Relaxed structures: Y2AgSe

Films of Y2AgSe with (001) faces were cut to different thicknesses. Each has the bulk's composition, and bare surfaces. Indices refer to the conventional cell of the ordered crystal (Cmcm). The in-plane lattice was held at the bulk's, and all atoms relaxed.

Y2AgSe (Cmcm), relaxed in PBEsol:
{"group": "Cmcm", "cell": {"a": 3.948, "b": 22.945, "c": 4.171}, "sites": [["Ag", "4c", 0, 0.4583, 0.75], ["Se", "4c", 0, 0.1931, 0.75], ["Y", "4c", 0, 0.0702, 0.75], ["Y", "4c", 0, 0.3158, 0.75]]}

The (001) surface of Y2AgSe (Cmcm), 4.1 Å film, relaxed in r2SCAN:
8
Lattice="11.7922 0.0001 0 -0.6868 3.9657 0 0 0 15.0742" pbc="T T F"
Se 6.6 3.186 6.263
Ag 0.699 2.163 6.512
Y 9.616 3.708 6.517
Y 3.798 2.7 6.94
Y 7.307 1.266 8.135
Y 1.489 0.258 8.557
Ag 10.406 1.802 8.563
Se 4.505 0.78 8.811

The (001) surface of Y2AgSe (Cmcm), 4.1 Å film, relaxed in PBEsol:
8
Lattice="11.6415 0.0132 0 -0.6736 3.8894 0 0 0 15.0742" pbc="T T F"
Se 6.536 3.135 6.256
Ag 0.675 2.12 6.499
Y 9.485 3.646 6.526
Y 3.771 2.656 6.93
Y 7.197 1.247 8.144
Y 1.483 0.257 8.548
Ag 10.293 1.783 8.575
Se 4.432 0.768 8.818

The (001) surface of Y2AgSe (Cmcm), 6.2 Å film, relaxed in r2SCAN:
12
Lattice="11.7922 0.0001 0 -0.6868 3.9657 0 0 0 17.1484" pbc="T T F"
Ag 0.605 2.147 6.403
Se 6.72 3.206 6.484
Y 9.528 3.693 6.61
Y 3.848 2.709 6.693
Y 1.596 0.276 8.574
Se 4.425 0.766 8.574
Y 7.206 1.248 8.574
Ag 10.468 1.813 8.574
Y 3.848 2.709 10.456
Y 9.528 3.693 10.539
Ag 0.605 2.147 10.745
Se 6.72 3.206 10.664

The (001) surface of Y2AgSe (Cmcm), 6.2 Å film, relaxed in PBEsol:
12
Lattice="11.6415 0.0132 0 -0.6736 3.8894 0 0 0 17.1484" pbc="T T F"
Ag 0.61 2.109 6.412
Se 6.633 3.152 6.483
Y 9.393 3.63 6.629
Y 3.827 2.666 6.698
Y 1.572 0.272 8.574
Se 4.345 0.753 8.574
Y 7.09 1.228 8.574
Ag 10.364 1.795 8.574
Y 3.827 2.666 10.45
Y 9.393 3.63 10.519
Ag 0.61 2.109 10.736
Se 6.633 3.152 10.666

The (001) surface of Y2AgSe (Cmcm), 8.3 Å film, relaxed in r2SCAN:
16
Lattice="11.7922 0.0001 0 -0.6868 3.9657 0 0 0 19.2226" pbc="T T F"
Ag 0.615 2.149 6.379
Se 6.675 3.198 6.435
Y 9.503 3.688 6.554
Y 3.854 2.71 6.721
Y 1.576 0.273 8.547
Y 7.244 1.255 8.529
Ag 10.485 1.816 8.522
Se 4.414 0.764 8.652
Se 6.692 3.201 10.571
Ag 0.62 2.15 10.7
Y 3.862 2.711 10.693
Y 9.529 3.693 10.675
Y 7.251 1.256 12.502
Y 1.603 0.278 12.668
Se 4.43 0.767 12.787
Ag 10.49 1.817 12.844

The (001) surface of Y2AgSe (Cmcm), 8.3 Å film, relaxed in PBEsol:
16
Lattice="11.6415 0.0132 0 -0.6736 3.8894 0 0 0 19.2226" pbc="T T F"
Ag 0.6 2.107 6.393
Se 6.586 3.144 6.436
Y 9.371 3.626 6.573
Y 3.821 2.665 6.74
Y 7.115 1.232 8.532
Ag 10.369 1.796 8.53
Y 1.551 0.269 8.564
Se 4.333 0.75 8.663
Se 6.635 3.152 10.56
Ag 0.599 2.107 10.693
Y 3.853 2.67 10.691
Y 9.417 3.634 10.659
Y 7.147 1.238 12.482
Y 1.597 0.277 12.649
Se 4.381 0.759 12.786
Ag 10.368 1.796 12.83
